Relaxed structures: PtS2

In a sheet of PtS2, a fraction x of the S atoms was replaced by Se. Every composition used one cell of 6 atoms with 4 of these sites, and the atoms and the in-plane lattice relaxed.

A sheet of PtSeS, relaxed in PBEsol (GPAW):
6
Lattice="5.4152 3.1264 0 -1.8041 3.1248 0 0 0 15.5553" pbc="T T F"
Se -0.007 2.079 6.402
S 3.62 2.09 6.626
Pt 0 0 7.778
Pt 1.806 3.126 7.778
S 1.795 1.037 8.929
Se 3.618 4.172 9.153
